Crystal record: Ta4ZnTlC2 (P-6m2)

Ta4ZnTlC2 was derived from Ta4ZnGaC2 (P-6m2) by replacing Ga by Tl.

The geometry is from r2SCAN (VASP, 520 eV cutoff) under symmetry constraints. Single-point runs followed with RPA@r2SCAN (VASP). Values from the machine-learned potential PET-OMAD-S follow a separate relaxation.

Computing times, on virtual CPUs of a shared Intel Xeon server
Method | k-points | One run
r2SCAN (VASP) | 14×14×3 | not given
r2SCAN (GPAW) | 14×14×3 | 2.5 min on 8 CPUs
mBEEF (VASP) | 14×14×3 | not given
RPA@r2SCAN (VASP) | n/a | not given
PET-OMAD-S | n/a | under 1 s on 1 CPU
One run is the wall time to compute the 8-atom cell from scratch, at fixed geometry with those k-points, plus any analysis of its bands, orbitals and charges, which differs between methods. The RPA's time for a cell covers about twenty starts of its program, on the primitive cell and several k-meshes, which count as one run.

The formation energy's elemental references include diamond-cubic C. The RPA's numerical error is about 5 meV per atom in a crystal with a clear gap and 15 in one without, or at times three times that, so it doesn't resolve smaller differences. The density of states is a broadened average over interpolated bands, and can be 20% or more from the value at the Fermi level itself.

The crystal is hexagonal (P-6m2). Its primitive cell in extended XYZ format, in Å:
8
Lattice="3.1518 0 0 -1.5759 2.7295 0 0 0 14.0173" pbc="T T T"
C 1.576 0.91 3.354
C 1.576 0.91 10.663
Zn 0 0 0
Tl 0 1.82 7.009
Ta 0 0 4.563
Ta 0 0 9.455
Ta 0 1.82 2.173
Ta 0 1.82 11.844

Property | Method and value
Formation energy (eV/atom) | r2SCAN gives −0.377, RPA@r2SCAN gives −0.381, PET-OMAD-S gives −0.379
Volume per atom (Å³) | r2SCAN gives 15.07, PET-OMAD-S gives 14.75
Bulk modulus (GPa) | PET-OMAD-S gives 173
Density of states at E_F (states/eV per atom) | r2SCAN gives 0.38

It has no band gap in r2SCAN, and the states at the Fermi level are mainly Ta d.

At 0 K, PET-OMAD-S finds no imaginary vibration in a supercell of 32 atoms.